Relaxed structures from a DFT study of Fe on Ba's site in BaTiO3 (P4mm)

They can include metastable forms and reference structures, such as a clean host or a free molecule. Learned potentials proposed many of the starting structures, and made any amorphous part.

A periodic cell (Ba11FeO36Ti12, atomic moments summing to 2 μB), relaxed in r2SCAN:
60
Lattice="-3.972 -7.944 -4.1134 3.972 -7.944 4.1134 -7.944 3.972 4.1134" pbc="T T T"
Ti -5.909 -6.018 -2.183
O -1.963 -11.942 -1.98
O -3.965 -9.959 -1.97
O -5.975 -7.942 -1.973
O -1.95 -7.947 -1.973
O -7.956 -5.947 -1.985
O -3.96 -5.921 -1.976
O -1.954 -3.939 -1.994
Ba -0.018 -11.93 0
Ba -3.991 -7.952 -0.03
Ba -7.956 -3.987 -0.004
Ba -3.995 -3.98 -0.009
Ba -0.011 -3.954 -0.01
O -2.032 -13.857 0.139
O -1.994 -9.924 0.142
O -9.894 -6.001 0.131
O -5.969 -5.979 0.13
O -1.978 -5.969 0.109
O -5.964 -1.965 0.112
O -2.015 -2.018 0.102
O -5.982 -9.949 0.204
Ti -2.023 -5.978 1.938
Ti -10.006 -5.904 1.923
Ti -9.981 -2.052 1.926
Ti -5.994 -1.991 1.946
Ti -1.959 -1.947 1.889
Ti -2.016 -9.954 1.977
Ti -5.954 -9.913 2.031
Ti -6.025 -5.976 1.958
Ti 1.931 -5.912 2
O -1.973 -11.889 2.131
O -3.975 -9.935 2.131
O 0.032 -9.893 2.116
O -5.981 -7.949 2.143
O -1.979 -7.93 2.127
O -7.93 -5.963 2.128
O -3.955 -5.977 2.093
O 0.028 -5.995 2.118
O -5.964 -3.968 2.096
O -1.957 -3.981 2.097
O -7.923 -1.983 2.117
O -3.963 -1.962 2.092
O -5.981 0.012 2.127
O -7.942 -10.023 2.249
O 2.121 -7.939 2.239
O -6.027 -11.916 2.253
Ba -3.965 -3.965 3.885
Ba -3.972 -7.923 4.1
Ba 0.023 -7.941 4.098
Ba -7.943 -3.978 4.099
Ba -0.027 -3.969 4.098
Ba -3.977 -0.02 4.097
O -5.917 -9.893 4.241
O -5.93 -5.929 4.258
O -2 -5.933 4.286
O -5.933 -2.007 4.269
Ti -5.998 -6.001 6.108
Ti -1.942 -5.992 6.122
O -3.96 -5.845 6.345
Fe -3.946 -3.964 6.793

A periodic cell (Ba11FeO36Ti12, atomic moments summing to 3.9 μB), relaxed in r2SCAN:
60
Lattice="-3.972 -7.944 -4.1134 3.972 -7.944 4.1134 -7.944 3.972 4.1134" pbc="T T T"
Ti -5.902 -6.019 -2.19
O -1.975 -11.934 -1.993
O -3.96 -9.958 -1.97
O -5.978 -7.932 -1.963
O -1.947 -7.944 -1.972
O -7.957 -5.949 -1.992
O -3.962 -5.922 -1.978
O -1.971 -3.947 -2.008
Ba -3.969 -7.943 -0.036
Ba -0.006 -7.944 -0.004
Ba -7.976 -3.986 -0.032
Ba -3.98 -3.984 -0.008
O -2.012 -13.874 0.126
O -1.99 -9.927 0.139
O -9.912 -5.982 0.123
O -5.962 -5.969 0.137
O -1.98 -5.961 0.12
O -5.957 -1.98 0.121
O -2 -2.006 0.105
O -5.96 -9.93 0.166
Ti -10.01 -5.901 1.924
Ti -9.979 -2.049 1.928
Ti -1.968 -1.951 1.905
Ti -2.002 -9.955 1.972
Ti -5.935 -9.894 1.996
Ti -6.019 -5.956 1.969
Ti -2.027 -5.969 1.953
Ti -5.988 -1.996 1.962
O -1.971 -11.893 2.127
O -3.98 -9.937 2.129
O 0.024 -9.917 2.109
O -5.967 -7.956 2.132
O -1.98 -7.936 2.131
O -7.923 -5.955 2.117
O -3.952 -5.967 2.109
O 0.032 -5.974 2.117
O -5.955 -3.965 2.106
O -1.967 -3.969 2.111
O -7.923 -1.988 2.109
O -3.958 -1.974 2.101
O -5.969 0.02 2.121
O -6.038 -11.913 2.216
O -7.928 -10.017 2.21
O 2.078 -7.939 2.209
Ba -3.969 -3.963 3.987
Ba -7.975 -7.975 4.075
Ba 0.037 -7.955 4.09
Ba -3.965 -7.925 4.11
Ba -0.017 -3.968 4.112
Ba -7.967 0.02 4.082
Ba -3.987 -0.022 4.109
O -5.931 -9.903 4.24
O -5.95 -5.948 4.244
O -5.948 -1.995 4.248
O -1.981 -5.946 4.256
Ti -5.998 -6.009 6.092
Ti -1.932 -5.998 6.098
Ti -6.012 -1.936 6.093
O -3.964 -5.874 6.311
Fe -3.979 -3.981 7.055

A periodic cell (Ba11FeO36Ti12, charge +2, atomic moments summing to 3.8 μB), relaxed in r2SCAN:
60
Lattice="-3.972 -7.944 -4.1134 3.972 -7.944 4.1134 -7.944 3.972 4.1134" pbc="T T T"
Ti -5.856 -6.03 -2.201
O -1.946 -11.943 -1.989
O -3.961 -9.96 -1.986
O -5.977 -7.931 -1.986
O -1.95 -7.946 -1.995
O -7.972 -5.919 -1.994
O -3.956 -5.92 -1.997
O -1.937 -3.935 -2.005
Ba -3.974 -7.946 -0.059
Ba -0.022 -11.93 -0.011
Ba -7.951 -3.987 -0.013
Ba -3.989 -3.992 -0.014
Ba -0.023 -3.967 -0.01
O -2.016 -13.87 0.116
O -1.995 -9.922 0.138
O -9.904 -5.995 0.117
O -5.967 -5.977 0.126
O -1.985 -5.971 0.107
O -5.965 -1.97 0.114
O -2.009 -2.006 0.085
O -5.991 -9.958 0.215
Ti -2.05 -5.992 1.93
Ti -10.011 -5.886 1.911
Ti -6.031 -5.94 1.944
Ti -9.949 -2.066 1.913
Ti -5.983 -2.012 1.936
Ti -1.961 -1.96 1.879
Ti -1.99 -9.963 1.961
Ti 1.898 -10.032 1.998
Ti -5.871 -9.833 2.028
Ti 1.881 -5.856 2.008
O -1.967 -11.878 2.118
O -3.998 -9.965 2.127
O 0.03 -9.88 2.109
O -6.003 -7.968 2.14
O -1.991 -7.934 2.128
O -7.921 -5.959 2.119
O -3.963 -5.979 2.092
O 0.031 -6.003 2.121
O -5.961 -3.969 2.083
O -1.964 -3.968 2.088
O -7.928 -1.988 2.113
O -3.974 -1.96 2.084
O -6.003 0.027 2.126
O -6.178 -11.915 2.309
O -7.94 -10.149 2.31
O 2.21 -7.939 2.298
Ba -3.958 -3.958 3.881
Ba -3.955 -7.921 4.1
Ba 0.018 -7.949 4.109
Ba -7.954 -3.973 4.084
Ba -0.021 -3.962 4.094
Ba -3.966 -0.024 4.092
O -5.917 -9.895 4.231
O -5.917 -5.915 4.286
O -2.017 -5.915 4.306
O -5.92 -2.022 4.295
Ti -1.875 -6.048 6.129
O -3.975 -5.736 6.41
Fe -3.977 -3.974 6.87

A periodic cell (Ba11FeO36Ti12, charge -2), relaxed in r2SCAN:
60
Lattice="-3.972 -7.944 -4.1134 3.972 -7.944 4.1134 -7.944 3.972 4.1134" pbc="T T T"
Ti -5.935 -5.998 -2.16
O -1.991 -11.89 -1.962
O -3.969 -9.955 -1.959
O -5.971 -7.94 -1.959
O -1.936 -7.938 -1.954
O -7.922 -5.957 -1.987
O -3.949 -5.919 -1.952
O -1.942 -3.934 -1.986
Ba -0.009 -11.919 0.043
Ba -3.98 -7.964 -0.013
Ba -7.959 -3.994 0.012
Ba -3.963 -3.99 -0.01
O -2.031 -13.852 0.135
O -9.871 -6.019 0.139
O -5.973 -5.974 0.127
O -1.97 -5.981 0.124
O -5.967 -1.969 0.112
O -2.007 -2.021 0.124
O -5.982 -9.963 0.168
O -1.981 -9.921 0.155
Ti -9.976 -2.069 1.95
Ti -1.91 -1.929 1.931
Ti -2.032 -9.942 2.005
Ti -9.949 -5.964 1.952
Ti -5.978 -6.027 1.978
Ti -1.947 -5.98 1.972
Ti -5.98 -1.991 1.97
O -1.96 -11.903 2.145
Ti -6.022 -10.001 2.072
Ti 1.983 -9.95 2.053
O -3.941 -9.933 2.138
O 0.043 -9.903 2.14
O -5.969 -7.923 2.131
O -1.977 -7.942 2.141
O -7.936 -5.957 2.145
O -3.976 -5.99 2.082
O -0.003 -5.988 2.128
O -1.95 -3.985 2.085
O -5.98 -3.946 2.074
O -7.93 -1.98 2.135
O -3.988 -1.956 2.08
O -5.984 0.022 2.127
O -5.951 -11.931 2.254
O -7.947 -9.886 2.277
O 2.079 -7.938 2.251
Ba -3.969 -3.977 3.817
Ba -3.973 -7.928 4.117
Ba 0.023 -7.945 4.133
Ba -7.921 -3.981 4.118
Ba -0.016 -3.968 4.122
Ba -7.937 -0.005 4.119
Ba -3.968 -0.043 4.112
O -5.904 -9.886 4.245
O -5.927 -5.931 4.262
O -2.002 -5.933 4.265
O -5.923 -2.008 4.282
Ti -1.997 -5.958 6.157
Ti -5.913 -2.024 6.185
O -3.951 -5.838 6.371
Fe -3.913 -3.874 6.537

A periodic cell (Ba11FeO36Ti12, charge -2, atomic moments summing to 1.9 μB), relaxed in r2SCAN:
60
Lattice="-3.972 -7.944 -4.1134 3.972 -7.944 4.1134 -7.944 3.972 4.1134" pbc="T T T"
Ti -5.911 -5.992 -2.165
O -1.971 -11.939 -1.992
O -3.965 -9.96 -1.964
O -5.977 -7.946 -1.972
O -1.952 -7.945 -1.98
O -7.967 -5.949 -1.984
O -3.951 -5.929 -1.965
O -1.958 -3.941 -1.998
Ba -0.018 -11.939 0.006
Ba -3.97 -7.953 -0.045
Ba -7.97 -3.985 -0.002
Ba -3.974 -3.982 0.006
Ba -0.01 -3.952 -0.004
O -2.037 -13.852 0.115
O -1.989 -9.925 0.129
O -9.884 -6.009 0.109
O -5.968 -5.975 0.11
O -1.979 -5.969 0.109
O -5.964 -1.969 0.09
O -2.019 -2.017 0.093
O -5.97 -9.941 0.176
Ti -9.977 -5.916 1.94
Ti -9.972 -2.05 1.94
Ti -1.939 -1.939 1.915
Ti 1.942 -9.977 2.016
Ti -5.932 -9.907 2.044
Ti -2.007 -9.941 1.997
Ti -5.991 -5.975 1.972
Ti -2.001 -5.973 1.968
Ti 1.937 -5.916 2.027
Ti -5.975 -1.993 1.963
O -1.971 -11.907 2.134
O -3.986 -9.948 2.135
O 0.029 -9.902 2.122
O -5.999 -7.95 2.126
O -1.987 -7.938 2.124
O -7.936 -5.963 2.143
O -3.981 -5.981 2.103
O 0.014 -5.988 2.123
O -5.981 -3.967 2.075
O -1.96 -3.979 2.097
O -7.927 -1.981 2.134
O -3.991 -1.953 2.101
O -5.999 0.014 2.109
O -6.052 -11.918 2.214
O -7.949 -10.029 2.245
O 2.09 -7.941 2.222
Ba -3.958 -3.957 3.884
Ba -3.972 -7.925 4.11
Ba 0.038 -7.939 4.12
Ba -7.941 -3.977 4.095
Ba -0.005 -3.961 4.107
Ba -3.971 -0.022 4.103
O -5.906 -9.882 4.22
O -5.933 -5.928 4.256
O -1.996 -5.936 4.26
O -5.939 -2.006 4.267
Ti -1.936 -5.992 6.143
O -3.967 -5.848 6.344
Fe -3.975 -3.971 6.746

A periodic cell (Ba11FeO36Ti12, charge +1, atomic moments summing to 2.9 μB), relaxed in r2SCAN:
60
Lattice="-3.972 -7.944 -4.1134 3.972 -7.944 4.1134 -7.944 3.972 4.1134" pbc="T T T"
Ti -5.879 -6.023 -2.193
O -1.95 -11.948 -1.984
O -3.961 -9.961 -1.978
O -5.979 -7.932 -1.979
O -1.945 -7.944 -1.983
O -7.972 -5.924 -1.986
O -3.957 -5.917 -1.986
O -1.943 -3.933 -1.996
Ba -3.978 -7.945 -0.051
Ba -0.02 -11.941 -0.008
Ba -7.964 -3.984 -0.009
Ba -3.994 -3.986 -0.012
Ba -0.019 -3.951 -0.009
O -2.036 -13.852 0.135
O -1.994 -9.925 0.142
O -9.886 -6.01 0.131
O -5.97 -5.979 0.131
O -1.98 -5.97 0.109
O -5.966 -1.967 0.115
O -2.025 -2.022 0.099
O -5.979 -9.949 0.202
Ti -2.037 -5.983 1.935
Ti -10.011 -5.893 1.917
Ti -9.966 -2.058 1.92
Ti -5.994 -2.002 1.943
Ti -1.965 -1.951 1.884
Ti -1.993 -9.959 1.968
Ti 1.922 -10.009 1.993
Ti -5.897 -9.859 2.02
Ti -6.033 -5.95 1.952
Ti 1.904 -5.88 1.999
O -1.97 -11.88 2.131
O -3.996 -9.959 2.127
O 0.03 -9.888 2.109
O -5.996 -7.968 2.137
O -1.987 -7.939 2.127
O -7.92 -5.962 2.129
O -3.958 -5.982 2.092
O 0.033 -6.003 2.116
O -5.961 -3.97 2.089
O -1.96 -3.98 2.095
O -7.918 -1.984 2.123
O -3.967 -1.96 2.092
O -5.995 0.027 2.125
O -6.124 -11.914 2.294
O -7.939 -10.098 2.293
O 2.159 -7.941 2.28
Ba -3.958 -3.96 3.88
Ba -3.961 -7.92 4.102
Ba 0.026 -7.946 4.105
Ba -7.948 -3.975 4.092
Ba -0.021 -3.966 4.094
Ba -3.971 -0.023 4.094
O -5.901 -9.878 4.246
O -5.926 -5.927 4.269
O -2.002 -5.927 4.29
O -5.928 -2.012 4.277
Ti -1.898 -6.026 6.12
O -3.97 -5.789 6.389
Fe -3.976 -3.975 6.779

A periodic cell (Ba11FeO36Ti12, charge +1, atomic moments summing to 4.7 μB), relaxed in r2SCAN:
60
Lattice="-3.972 -7.944 -4.1134 3.972 -7.944 4.1134 -7.944 3.972 4.1134" pbc="T T T"
Ti -5.881 -6.02 -2.187
O -1.958 -11.94 -1.998
O -3.954 -9.952 -1.977
O -5.971 -7.925 -1.972
O -1.953 -7.941 -1.979
O -7.969 -5.933 -1.995
O -3.958 -5.928 -1.984
O -1.953 -3.938 -2.008
Ba -0.026 -11.938 -0.024
Ba -3.977 -7.949 -0.036
Ba -7.96 -3.989 -0.023
Ba -3.987 -3.985 -0.024
Ba -0.031 -3.964 -0.024
O -1.997 -13.889 0.124
O -1.991 -9.925 0.137
O -9.926 -5.972 0.121
O -5.963 -5.974 0.131
O -1.984 -5.968 0.114
O -5.962 -1.974 0.118
O -1.984 -1.985 0.102
O -5.973 -9.944 0.172
Ti -2.035 -5.979 1.946
Ti -10.01 -5.894 1.925
Ti -9.966 -2.052 1.928
Ti -1.971 -1.956 1.907
Ti -1.991 -9.96 1.965
Ti -5.909 -9.87 1.994
Ti -6.025 -5.944 1.958
Ti -5.99 -2.001 1.952
O -1.971 -11.886 2.119
O -3.995 -9.954 2.13
O 0.028 -9.896 2.109
O -5.988 -7.969 2.134
O -1.988 -7.938 2.127
O -7.921 -5.958 2.112
O -3.954 -5.968 2.099
O 0.039 -5.991 2.118
O -5.95 -3.966 2.094
O -1.971 -3.966 2.096
O -7.925 -1.989 2.106
O -3.958 -1.971 2.086
O -5.989 0.028 2.124
O 2.149 -7.941 2.244
O -6.118 -11.917 2.258
O -7.936 -10.092 2.255
Ba -3.965 -3.958 3.958
Ba 0.025 -7.951 4.095
Ba -3.962 -7.919 4.106
Ba -7.944 -3.973 4.099
Ba -0.019 -3.966 4.1
Ba -3.974 -0.029 4.097
O -5.94 -9.915 4.238
O -5.937 -5.937 4.25
O -1.995 -5.933 4.265
O -5.935 -2.003 4.254
Ti -6.014 -6.029 6.088
Ti -1.91 -6.016 6.097
Ti -6.027 -1.917 6.091
O -3.973 -5.798 6.352
Fe -3.984 -3.98 7.076

A periodic cell (Ba25FeO78Ti26, atomic moments summing to 3.9 μB), relaxed in r2SCAN:
130
Lattice="11.9159 3.972 0 0 11.9159 -4.1134 3.972 0 12.3402" pbc="T T T"
Ti 5.912 9.934 -2.156
Ti 1.906 9.995 -2.203
Ti 9.907 9.981 -2.158
Ti 9.956 13.962 -2.211
O 1.981 7.926 -2.009
O 5.961 7.927 -2.001
O 3.982 9.923 -2.01
O 7.958 9.914 -2.008
O 11.92 9.915 -2.003
O 2.009 11.912 -1.976
O 5.966 11.907 -2.006
O 9.936 11.9 -2.013
O 7.948 13.899 -2.015
O 11.912 13.869 -1.978
Ba 3.972 3.972 -0.012
Ba 7.965 3.972 -0.026
Ba 3.957 7.949 -0.03
Ba 7.943 7.945 -0.026
Ba 11.913 7.917 -0.028
Ba 3.969 11.913 -0.038
Ba 7.951 11.923 -0.039
Ba 11.908 11.912 -0.02
O 1.999 1.995 0.108
O 5.957 1.982 0.103
O 1.983 5.955 0.107
O 5.957 5.958 0.106
O 9.918 5.97 0.106
O 1.976 9.929 0.12
O 5.961 9.927 0.106
O 9.93 9.928 0.109
O 9.931 13.905 0.129
Ti 1.935 1.932 1.907
Ti 5.947 1.982 1.948
Ti 1.992 5.922 1.948
Ti 5.984 5.947 1.947
Ti 9.984 5.903 1.904
Ti 1.974 9.904 1.947
Ti 5.964 9.914 1.943
Ti 9.936 9.896 1.948
Ti 9.928 13.885 1.955
O 3.98 1.977 2.1
O 1.983 3.977 2.102
O 5.955 3.972 2.104
O 9.906 3.973 2.134
O 3.969 5.96 2.105
O 7.938 5.955 2.1
O 11.917 5.983 2.134
O 1.982 7.95 2.111
O 5.961 7.946 2.105
O 9.933 7.952 2.103
O 3.977 9.929 2.097
O 7.942 9.929 2.108
O 11.915 9.935 2.109
O 5.963 11.919 2.097
O 9.924 11.922 2.114
O 11.915 13.907 2.119
Ba 3.97 11.909 3.992
Ba 3.962 3.952 4.064
Ba 7.945 3.966 4.078
Ba 11.908 3.967 4.076
Ba 3.972 7.934 4.072
Ba 7.961 7.922 4.07
Ba 11.915 7.936 4.081
Ba 7.946 11.91 4.078
Ba 11.913 11.902 4.075
O 1.978 1.982 4.24
O 5.96 1.986 4.227
O 5.955 5.955 4.234
O 9.932 5.954 4.247
O 5.954 9.934 4.239
O 9.929 9.927 4.24
O 13.903 9.926 4.239
O 9.928 13.898 4.243
O 13.909 13.907 4.244
Ti 5.96 1.973 6.062
Ti 5.956 5.926 6.069
Ti 9.928 5.943 6.074
Ti 13.89 5.936 6.065
Ti 6.001 9.884 6.079
Ti 9.956 9.922 6.078
Ti 13.915 9.893 6.076
Ti 9.922 13.897 6.081
Ti 13.866 13.856 6.083
O 3.975 1.995 6.216
O 7.937 1.996 6.228
O 5.955 3.979 6.224
O 9.928 3.98 6.236
O 13.896 3.976 6.219
O 3.97 5.959 6.225
O 7.934 5.968 6.227
O 11.916 5.967 6.235
O 5.938 7.961 6.22
O 9.923 7.956 6.231
O 13.899 7.953 6.23
O 7.927 9.949 6.219
O 11.916 9.94 6.224
O 9.934 11.92 6.229
O 13.918 11.932 6.223
O 11.929 13.914 6.22
O 3.973 10.007 6.296
O 5.874 11.908 6.304
Fe 3.974 11.908 7.045
Ba 3.967 3.972 8.203
Ba 7.941 3.974 8.197
Ba 11.912 3.967 8.2
Ba 7.939 7.942 8.206
Ba 11.904 7.95 8.206
Ba 3.967 7.973 8.195
Ba 7.912 11.912 8.203
Ba 11.902 11.909 8.214
O 5.952 5.954 8.344
O 5.965 9.913 8.339
O 9.924 9.926 8.339
O 13.902 9.928 8.336
O 13.885 13.885 8.329
O 5.948 1.973 8.357
O 13.91 5.944 8.355
O 9.926 5.953 8.353
Ti 5.985 2.034 10.199
Ti 5.922 6.015 10.186
Ti 9.889 5.956 10.194
Ti 13.854 6.003 10.198
O 7.931 1.96 10.335
O 5.941 3.939 10.336
O 9.922 3.959 10.344
O 7.944 5.942 10.336
O 11.932 5.928 10.333
O 13.923 7.913 10.334
O 3.976 1.892 10.415
O 13.988 3.964 10.421

A periodic cell (Ba25FeO78Ti26, charge +1, atomic moments summing to 2.9 μB), relaxed in r2SCAN:
130
Lattice="11.9159 3.972 0 0 11.9159 -4.1134 3.972 0 12.3402" pbc="T T T"
Ti 1.914 10.003 -2.196
Ti 9.914 9.994 -2.154
Ti 9.962 13.973 -2.203
Ti 5.921 9.93 -2.148
O 0.023 5.934 -1.998
O 1.995 7.907 -1.996
O 5.982 7.91 -1.997
O 4.008 9.916 -1.995
O 7.985 9.898 -2.004
O 2.02 11.91 -1.982
O 5.98 11.9 -2.003
O 9.95 11.883 -2
O 7.954 13.9 -1.997
O 11.923 13.864 -1.982
Ba 3.994 3.976 0.005
Ba 7.975 3.967 -0.002
Ba 3.97 7.941 -0.023
Ba 7.948 7.946 -0.015
Ba 11.924 7.911 -0.009
Ba 3.982 11.914 -0.042
Ba 7.963 11.92 -0.034
Ba 11.913 11.905 -0.013
O 2.044 2.027 0.121
O 5.969 1.981 0.111
O 1.993 5.946 0.11
O 5.974 5.956 0.114
O 9.893 6 0.121
O 1.979 9.927 0.111
O 5.979 9.921 0.105
O 9.941 9.919 0.116
O 9.941 13.911 0.135
Ti 1.949 1.942 1.912
Ti 9.994 5.912 1.909
Ti 1.978 9.893 1.934
Ti 5.982 9.903 1.938
Ti 5.963 1.982 1.955
Ti 2.005 5.919 1.952
Ti 5.999 5.945 1.956
Ti 9.949 9.894 1.955
Ti 9.938 13.884 1.961
O 3.995 1.977 2.115
O 1.989 3.99 2.113
O 5.965 3.977 2.109
O 9.91 3.974 2.13
O 3.968 5.972 2.113
O 7.935 5.959 2.118
O 11.923 5.99 2.129
O 1.985 7.967 2.115
O 5.967 7.958 2.115
O 9.938 7.962 2.117
O 3.98 9.93 2.085
O 7.944 9.935 2.115
O 11.918 9.94 2.112
O 5.978 11.932 2.087
O 9.928 11.937 2.12
O 11.923 13.915 2.123
Ba 3.979 11.916 3.878
Ba 3.972 3.958 4.068
Ba 7.956 3.973 4.087
Ba 11.914 3.974 4.076
Ba 3.98 7.94 4.071
Ba 7.971 7.931 4.077
Ba 11.921 7.946 4.086
Ba 7.959 11.911 4.076
Ba 11.921 11.907 4.074
O 1.98 1.995 4.234
O 5.976 1.997 4.223
O 5.957 5.965 4.243
O 9.935 9.941 4.248
O 13.91 9.94 4.25
O 9.939 5.963 4.254
O 5.938 9.96 4.269
O 9.935 13.905 4.254
O 13.935 13.935 4.28
Ti 5.977 1.969 6.051
Ti 5.969 5.91 6.078
Ti 9.937 5.945 6.08
Ti 13.893 5.934 6.056
Ti 6.045 9.853 6.102
Ti 9.992 9.926 6.087
Ti 13.942 9.877 6.086
Ti 13.843 13.824 6.108
Ti 9.936 13.898 6.087
O 3.981 2.011 6.204
O 7.941 2.007 6.235
O 5.963 3.99 6.231
O 9.937 3.995 6.243
O 13.894 3.992 6.205
O 3.973 5.965 6.236
O 7.936 5.983 6.233
O 11.925 5.981 6.239
O 5.922 7.979 6.23
O 9.924 7.973 6.238
O 13.904 7.966 6.235
O 7.916 9.98 6.227
O 11.919 9.953 6.232
O 9.948 11.932 6.242
O 13.946 11.956 6.232
O 11.947 13.94 6.227
O 3.975 10.093 6.387
O 5.795 11.903 6.398
Fe 3.982 11.907 6.769
Ba 3.977 3.97 8.202
Ba 7.951 3.979 8.198
Ba 11.918 3.974 8.194
Ba 7.956 7.936 8.22
Ba 11.913 7.947 8.211
Ba 3.975 7.978 8.221
Ba 7.924 11.909 8.228
Ba 11.907 11.905 8.234
O 5.961 5.953 8.349
O 9.935 9.921 8.345
O 13.918 9.926 8.339
O 13.859 13.853 8.347
O 5.941 1.952 8.388
O 9.939 5.948 8.36
O 13.939 5.923 8.384
O 6.009 9.878 8.356
Ti 6.03 2.056 10.222
Ti 5.917 6.027 10.194
Ti 9.88 5.952 10.2
Ti 13.834 6.026 10.22
O 7.931 1.936 10.342
O 5.931 3.91 10.342
O 7.963 5.928 10.341
O 11.961 5.898 10.341
O 13.959 7.887 10.338
O 9.928 3.947 10.354
O 3.988 1.804 10.502
O 14.084 3.963 10.512

A periodic cell (Ba11FeO36Ti12, charge +2, net moment 4 μB), relaxed in HSE06:
60
Lattice="-3.972 -7.944 -4.1134 3.972 -7.944 4.1134 -7.944 3.972 4.1134" pbc="T T T"
Ti -5.851 -6.039 -2.215
O -1.942 -11.954 -1.982
O -3.955 -9.96 -1.989
O -5.98 -7.927 -1.988
O -1.947 -7.945 -2.001
O -7.984 -5.916 -1.984
O -3.956 -5.921 -1.996
O -1.934 -3.923 -1.998
Ba -3.976 -7.945 -0.074
Ba -0.025 -11.928 -0.014
Ba -7.948 -3.989 -0.028
Ba -3.993 -3.995 -0.033
Ba -0.028 -3.973 -0.021
O -2.026 -13.859 0.15
O -9.895 -6.008 0.145
O -1.986 -5.976 0.13
O -5.968 -1.968 0.139
O -2.023 -2.017 0.114
O -5.99 -9.958 0.24
O -1.996 -9.919 0.162
O -5.968 -5.98 0.152
Ti -1.991 -9.972 1.941
Ti -2.059 -6.004 1.912
Ti -10.023 -5.884 1.892
Ti -6.045 -5.939 1.93
Ti -9.952 -2.072 1.896
Ti -5.995 -2.014 1.918
Ti -1.968 -1.966 1.862
Ti 1.888 -10.04 1.979
Ti -5.859 -9.823 2.012
Ti 1.873 -5.848 1.989
O -1.963 -11.862 2.128
O -4.001 -9.964 2.134
O 0.036 -9.872 2.114
O -6.003 -7.975 2.146
O -1.992 -7.931 2.133
O -7.906 -5.957 2.127
O -3.952 -5.974 2.097
O 0.044 -6.005 2.126
O -5.956 -3.969 2.083
O -1.963 -3.968 2.092
O -7.922 -1.99 2.122
O -3.973 -1.961 2.089
O -6.006 0.033 2.128
O -6.184 -11.916 2.321
O -7.936 -10.155 2.322
O 2.219 -7.938 2.312
Ba -3.953 -3.953 3.833
Ba -3.954 -7.92 4.086
Ba 0.014 -7.947 4.095
Ba -7.959 -3.971 4.069
Ba -0.021 -3.962 4.077
Ba -3.965 -0.024 4.071
O -5.904 -9.886 4.261
O -5.913 -5.91 4.306
O -2.018 -5.913 4.326
O -5.917 -2.024 4.314
Ti -1.866 -6.057 6.112
O -3.976 -5.726 6.421
Fe -3.975 -3.973 6.83

A periodic cell (Ba11FeO36Ti12, charge +1, net moment 3 μB), relaxed in HSE06:
60
Lattice="-3.972 -7.944 -4.1134 3.972 -7.944 4.1134 -7.944 3.972 4.1134" pbc="T T T"
Ti -5.874 -6.028 -2.205
O -1.947 -11.954 -1.976
O -3.956 -9.958 -1.976
O -5.978 -7.928 -1.976
O -1.945 -7.943 -1.981
O -7.979 -5.921 -1.977
O -3.954 -5.919 -1.979
O -1.941 -3.923 -1.99
Ba -3.981 -7.948 -0.059
Ba -0.022 -11.948 -0.022
Ba -7.969 -3.986 -0.024
Ba -3.995 -3.982 -0.024
O -1.981 -5.975 0.132
O -5.968 -1.965 0.14
O -2.03 -2.028 0.13
O -2.041 -13.845 0.17
O -5.974 -9.945 0.221
O -1.996 -9.925 0.166
O -9.883 -6.017 0.164
O -5.971 -5.981 0.154
Ti -1.994 -9.964 1.949
Ti -2.045 -5.988 1.917
Ti -10.022 -5.89 1.903
Ti -6.046 -5.947 1.934
Ti -9.968 -2.062 1.905
Ti -6.003 -2.003 1.924
Ti -1.972 -1.953 1.871
Ti -5.893 -9.854 1.998
Ti 1.899 -5.877 1.978
O -1.969 -11.87 2.139
O -3.998 -9.96 2.133
O 0.035 -9.885 2.113
O -5.994 -7.972 2.142
O -1.989 -7.936 2.129
O -7.91 -5.961 2.138
O -3.95 -5.983 2.095
O 0.043 -6.005 2.12
O -5.96 -3.968 2.091
O -1.957 -3.98 2.098
O -7.91 -1.986 2.131
O -3.964 -1.959 2.099
O -5.995 0.032 2.128
O -6.129 -11.914 2.298
O -7.934 -10.101 2.296
O 2.163 -7.939 2.285
Ba -3.957 -3.96 3.848
Ba -3.958 -7.919 4.09
Ba 0.031 -7.947 4.084
Ba -7.946 -3.974 4.082
Ba -0.025 -3.97 4.074
Ba -7.965 0.022 4.088
Ba -3.974 -0.026 4.077
O -5.895 -9.875 4.277
O -5.927 -5.931 4.288
O -1.997 -5.93 4.309
O -5.929 -2.008 4.296
Ti -6.026 -6.039 6.085
Ti -1.894 -6.031 6.099
O -3.969 -5.783 6.394
Fe -3.978 -3.973 6.746

A periodic cell (Ba11FeO36Ti12, net moment 4 μB), relaxed in HSE06:
60
Lattice="-3.972 -7.944 -4.1134 3.972 -7.944 4.1134 -7.944 3.972 4.1134" pbc="T T T"
Ti -5.903 -6.023 -2.203
O -1.968 -11.94 -1.99
O -3.958 -9.957 -1.961
O -5.98 -7.932 -1.961
O -1.949 -7.944 -1.964
O -7.962 -5.946 -1.988
O -3.961 -5.924 -1.964
O -1.966 -3.944 -1.996
Ba -3.979 -7.943 -0.043
Ba -7.971 -3.984 -0.043
Ba -3.985 -3.976 -0.021
O -9.91 -5.983 0.149
O -1.984 -5.965 0.149
O -5.959 -1.978 0.146
O -2.003 -2.003 0.134
O -2.008 -13.878 0.153
O -5.957 -9.928 0.194
O -1.99 -9.925 0.166
O -5.961 -5.967 0.166
Ti -2.035 -5.975 1.937
Ti -10.019 -5.902 1.906
Ti -9.986 -2.052 1.91
Ti -5.995 -2.002 1.938
Ti -1.976 -1.956 1.893
Ti -2.004 -9.959 1.952
Ti -5.935 -9.891 1.977
Ti -6.025 -5.956 1.951
O -1.972 -11.889 2.133
O -3.978 -9.941 2.135
O 0.027 -9.908 2.12
O -5.969 -7.958 2.142
O -1.98 -7.938 2.134
O -7.914 -5.955 2.124
O -3.947 -5.963 2.122
O 0.036 -5.978 2.12
O -5.949 -3.967 2.115
O -1.964 -3.974 2.117
O -7.917 -1.988 2.116
O -3.957 -1.971 2.11
O -5.971 0.019 2.125
O -6.02 -11.914 2.207
O -7.927 -10 2.205
O 2.067 -7.939 2.202
Ba -3.962 -3.957 3.971
Ba -7.968 -7.967 4.077
Ba -3.969 -7.932 4.089
Ba 0.027 -7.948 4.071
Ba -7.952 -3.97 4.086
Ba -0.008 -3.972 4.083
Ba -7.968 0.022 4.067
Ba -3.982 -0.011 4.08
O -5.929 -9.906 4.266
O -5.946 -5.945 4.268
O -1.981 -5.947 4.282
O -5.946 -1.991 4.27
Ti -6.005 -6.016 6.068
Ti -1.931 -6.005 6.076
Ti -6.023 -1.934 6.069
O -3.963 -5.889 6.304
Fe -3.976 -3.98 7.028
